Relaxed structures: UFeAs2

Films of UFeAs2 with (100) faces were cut to different thicknesses. Each has the bulk's composition, and bare surfaces. Indices refer to the conventional cell of the ordered crystal (P4/nmm). The in-plane lattice was held at the bulk's, and all atoms relaxed.

The (100) surface of UFeAs2 (P4/nmm), 3.9 Å film, spin-polarized, relaxed in PBEsol (our DFT code) (doubtful):
8
Lattice="3.9295 0 0 0 8.5958 0 0 0 14.9661" pbc="T T F"
As 0 4.161 5.871
As 1.965 7.542 6.416
Fe 1.965 5.039 6.872
U 1.965 2.117 6.959
U 0 6.478 8.007
Fe 0 3.557 8.094
As 0 1.053 8.55
As 1.965 4.435 9.095

The (100) surface of UFeAs2 (P4/nmm), 3.9 Å film, spin-polarized, relaxed in LDA (our DFT code) (doubtful):
8
Lattice="3.9052 0 0 0 8.5257 0 0 0 14.9661" pbc="T T F"
As 0 4.113 5.872
As 1.953 7.527 6.437
Fe 1.953 4.969 6.876
U 1.953 2.133 7.017
U 0 6.393 7.95
Fe 0 3.557 8.09
As 0 0.999 8.529
As 1.953 4.412 9.094

The (100) surface of UFeAs2 (P4/nmm), 3.9 Å film, spin-polarized, relaxed in r2SCAN (VASP) (doubtful):
8
Lattice="4.03 0 0 0 8.6402 0 0 0 14.9661" pbc="T T F"
As 0 3.883 6.061
As 2.015 7.613 6.196
Fe 2.015 5.184 6.454
U 2.015 1.809 6.951
U 0 6.831 8.015
Fe 0 3.456 8.512
As 0 1.027 8.77
As 2.015 4.758 8.905

The (100) surface of UFeAs2 (P4/nmm), 5.9 Å film, spin-polarized, relaxed in PBEsol (our DFT code):
12
Lattice="3.9295 0 0 0 8.5958 0 0 0 16.9322" pbc="T T F"
As 0 3.174 6.358
U 0 6.196 6.48
As 1.965 8.44 6.578
Fe 1.965 4.351 6.711
U 1.965 2.232 8.466
Fe 0 4.339 8.466
As 1.965 5.813 8.466
As 0 8.479 8.466
Fe 1.965 4.351 10.221
As 1.965 8.44 10.354
U 0 6.196 10.452
As 0 3.174 10.575
